Relaxed structures: Mn3Ga4

Films of Mn3Ga4 with (10-11) faces were cut to different thicknesses. Each has the bulk's composition, and bare surfaces. The in-plane lattice was held at the bulk's, and all atoms relaxed.

Mn3Ga4 (R-3m), spin-polarized, relaxed in r2SCAN:
{"group": "R-3m", "cell": {"a": 4.221, "c": 19.913}, "sites": [["Ga", "6c", 0, 0, 0.132], ["Ga", "6c", 0, 0, 0.3859], ["Mn", "3a", 0, 0, 0], ["Mn", "6c", 0, 0, 0.2597]]}

The (10-11) surface of Mn3Ga4 (R-3m), 3.5 Å film, spin-polarized, relaxed in r2SCAN:
7
Lattice="7.0704 0.013 0 -1.2675 4.0264 0 0 0 15.7462" pbc="T T F"
Ga 1.42 0.447 6.506
Mn 4.753 3.709 6.798
Ga 2.366 2.958 7.38
Mn 0.004 2.214 7.873
Ga 4.713 1.484 8.366
Mn 2.325 0.732 8.948
Ga 5.659 3.994 9.241

The (10-11) surface of Mn3Ga4 (R-3m), 3.5 Å film, spin-polarized, relaxed in PBEsol:
7
Lattice="6.929 0 0 -1.2495 3.9691 0 0 0 15.7462" pbc="T T F"
Ga 1.294 0.407 6.575
Mn 4.687 3.657 6.895
Ga 2.365 2.926 7.676
Mn 0 2.181 7.873
Ga 4.564 1.437 8.07
Mn 2.242 0.706 8.851
Ga 5.635 3.955 9.171

The (10-11) surface of Mn3Ga4 (R-3m), 7.1 Å film, spin-polarized, relaxed in r2SCAN:
14
Lattice="7.0704 0.013 0 -1.2675 4.0264 0 0 0 19.2898" pbc="T T F"
Ga 1.68 0.529 6.697
Mn 5.004 3.788 6.819
Ga 4.525 1.424 7.446
Ga 2.45 2.984 7.502
Mn -0.01 2.21 7.634
Ga 0.264 0.083 9.163
Mn 2.853 0.898 9.353
Mn 5.497 1.731 9.937
Ga 1.016 2.533 10.126
Mn 1.29 0.406 11.656
Ga 3.825 1.204 11.843
Ga 4.633 3.671 11.787
Mn 2.079 2.867 12.471
Ga -0.401 2.087 12.593

The (10-11) surface of Mn3Ga4 (R-3m), 7.1 Å film, spin-polarized, relaxed in PBEsol:
14
Lattice="6.929 0 0 -1.2495 3.9691 0 0 0 19.2898" pbc="T T F"
Ga 1.584 0.499 6.784
Mn 4.96 3.743 6.857
Ga 2.53 2.978 7.479
Ga 4.673 1.471 7.787
Mn 0.169 2.234 7.83
Mn 2.643 0.832 9.137
Ga 0.151 0.048 9.164
Ga 1.098 2.527 10.126
Mn 5.535 1.742 10.153
Mn 1.08 0.34 11.46
Ga 3.506 1.104 11.503
Ga 4.399 3.566 11.811
Mn 1.969 2.801 12.433
Ga -0.335 2.076 12.505

The (10-11) surface of Mn3Ga4 (R-3m), 10.6 Å film, spin-polarized, relaxed in r2SCAN:
21
Lattice="7.0704 0.013 0 -1.2675 4.0264 0 0 0 22.8333" pbc="T T F"
Ga 1.402 0.441 6.282
Mn 4.849 3.739 6.673
Ga 2.444 2.982 7.095
Mn 0.081 2.238 7.682
Ga 4.8 1.511 8.163
Mn 2.454 0.772 8.602
Ga 0.011 0.003 9.108
Ga 1.419 2.659 9.944
Mn 6.094 1.919 10.532
Ga 3.735 1.176 10.918
Mn 1.276 0.402 11.417
Ga 4.62 3.667 11.915
Mn 2.26 2.924 12.301
Ga -0.135 2.17 12.89
Ga 2.541 0.8 13.726
Mn 0.098 0.031 14.232
Ga 3.554 3.332 14.67
Mn 1.203 2.591 15.151
Ga 5.911 1.861 15.738
Mn 3.505 1.103 16.161
Ga 1.149 0.362 16.551

The (10-11) surface of Mn3Ga4 (R-3m), 10.6 Å film, spin-polarized, relaxed in PBEsol:
21
Lattice="6.929 0 0 -1.2495 3.9691 0 0 0 22.8333" pbc="T T F"
Ga 1.182 0.372 6.644
Mn 4.607 3.631 6.937
Ga 2.287 2.901 7.501
Mn -0.069 2.159 7.907
Ga 4.495 1.415 8.258
Mn 2.201 0.693 8.84
Ga 5.546 3.927 9.243
Ga 1.389 2.619 10.066
Mn 6.006 1.891 10.484
Ga 3.677 1.158 10.946
Mn 1.249 0.393 11.417
Ga 4.501 3.598 11.887
Mn 2.172 2.865 12.349
Ga -0.14 2.137 12.767
Ga 2.633 0.829 13.591
Mn 0.298 0.094 13.993
Ga 3.683 3.341 14.576
Mn 1.319 2.596 14.926
Ga 5.891 1.855 15.332
Mn 3.572 1.124 15.896
Ga 1.317 0.415 16.19
